Relaxed structures: CoSi

A uniaxial stress strained CoSi along [001]. Positive strain is tensile. The atoms and the rest of the lattice relaxed, so that the only stress is the imposed one.

CoSi (P213), -1% uniaxial strain along [001], relaxed in PBE (VASP):
{"group": "P2_12_12_1", "cell": {"a": 4.385, "b": 4.442, "c": 4.442}, "sites": [["Co", "4a", 0.1454, 0.1451, 0.1452], ["Si", "4a", 0.1563, 0.343, 0.6568]]}

CoSi (P213), +1% uniaxial strain along [001], relaxed in PBE (VASP):
{"group": "P2_12_12_1", "cell": {"a": 4.417, "b": 4.417, "c": 4.473}, "sites": [["Co", "4a", 0.1451, 0.1449, 0.1448], ["Si", "4a", 0.1565, 0.3434, 0.6573]]}

CoSi (P213), +2% uniaxial strain along [001], relaxed in PBE (VASP):
{"group": "P2_12_12_1", "cell": {"a": 4.404, "b": 4.405, "c": 4.518}, "sites": [["Co", "4a", 0.145, 0.1445, 0.1444], ["Si", "4a", 0.1563, 0.3436, 0.6579]]}

CoSi (P213), +2% uniaxial strain along [001], other dimensions held, relaxed in PBE (VASP):
{"group": "P2_12_12_1", "cell": {"a": 4.429, "b": 4.429, "c": 4.518}, "sites": [["Co", "4a", 0.1446, 0.1441, 0.144], ["Si", "4a", 0.1566, 0.3434, 0.658]]}
